Relaxed structures: NiAl

Films of NiAl with (110) faces were cut to different thicknesses. Each has the bulk's composition, and bare surfaces. The in-plane lattice was held at the bulk's, and all atoms relaxed.

The (110) surface of NiAl (Pm-3m), 4.0 Å film, relaxed in PBEsol (VASP):
4
Lattice="2.8627 0 0 0 4.0485 0 0 0 15.0244" pbc="T T F"
Al 0 2.024 6.413
Ni 1.431 0 6.618
Ni 1.431 2.024 8.406
Al 0 0 8.611

The (110) surface of NiAl (Pm-3m), 22.3 Å film, relaxed in PBEsol (VASP):
22
Lattice="2.8627 0 0 0 4.0485 0 0 0 33.2436" pbc="T T F"
Al 0 2.024 6.419
Ni 1.431 0 6.603
Al 0 0 8.515
Ni 1.431 2.024 8.541
Ni 1.431 0 10.537
Al 0 2.024 10.548
Al 0 0 12.571
Ni 1.431 2.024 12.568
Ni 1.431 0 14.601
Al 0 2.024 14.593
Al 0 0 16.622
Ni 1.431 2.024 16.622
Ni 1.431 0 18.643
Al 0 2.024 18.65
Al 0 0 20.672
Ni 1.431 2.024 20.676
Ni 1.431 0 22.707
Al 0 2.024 22.695
Al 0 0 24.728
Ni 1.431 2.024 24.702
Ni 1.431 0 26.641
Al 0 2.024 26.825
